Relaxed structures: MgGeO3

One point defect at a time was put into MgGeO3: Ge-on-Mg antisite; Ge vacancy. The perfect cell has 40 atoms. Its lattice was held, and the atoms relaxed.

MgGeO3 (R32), relaxed in PBE (VASP):
{"group": "R32", "cell": {"a": 5.061, "c": 13.513}, "sites": [["Ge", "6c", 0, 0, 0.4001], ["Mg", "6c", 0, 0, 0.1071], ["O", "9d", 0, 0.6722, 0], ["O", "9e", 0, 0.2835, 0.5]]}

A neutral Ge-on-Mg antisite in MgGeO3 (R32), 40-atom cell, relaxed in PBE (VASP):
{"group": "R3", "cell": {"a": 10.122, "c": 13.513}, "sites": [["Ge", "3a", 0, 0, 0.1144], ["Ge", "3a", 0, 0, 0.4], ["Ge", "3a", 0, 0, 0.5993], ["Ge", "9b", 0.0058, 0.5007, 0.3983], ["Ge", "9b", 0.1657, 0.3341, 0.9338], ["Mg", "3a", 0, 0, 0.8971], ["Mg", "9b", 0.1665, 0.8325, 0.4421], ["Mg", "9b", 0.1678, 0.3374, 0.229], ["O", "9b", 0.001, 0.6668, 0.3353], ["O", "9b", 0.0012, 0.8589, 0.5004], ["O", "9b", 0.0046, 0.1696, 0.3334], ["O", "9b", 0.027, 0.8359, 0.8326], ["O", "9b", 0.0278, 0.3391, 0.829], ["O", "9b", 0.1611, 0.6892, 0.8386], ["O", "9b", 0.1616, 0.487, 0.6575], ["O", "9b", 0.1693, 0.007, 0.6664]]}

A neutral Ge vacancy in MgGeO3 (R32), 40-atom cell, spin-polarized, relaxed in PBE (VASP):
{"group": "R3", "cell": {"a": 10.122, "c": 13.513}, "sites": [["Ge", "3a", 0, 0, 0.5975], ["Ge", "9b", 0.0062, 0.5036, 0.5997], ["Ge", "9b", 0.1663, 0.3334, 0.7326], ["Mg", "3a", 0, 0, 0.1048], ["Mg", "3a", 0, 0, 0.8887], ["Mg", "9b", 0.0087, 0.4981, 0.8932], ["Mg", "9b", 0.0144, 0.5084, 0.1032], ["O", "9b", 0.0008, 0.8513, 0.5154], ["O", "9b", 0.0012, 0.1685, 0.6664], ["O", "9b", 0.0012, 0.6696, 0.3346], ["O", "9b", 0.0044, 0.3608, 0.4951], ["O", "9b", 0.0212, 0.8289, 0.8321], ["O", "9b", 0.143, 0.4737, 0.9985], ["O", "9b", 0.1613, 0.0044, 0.9979], ["O", "9b", 0.1691, 0.6933, 0.8343]]}
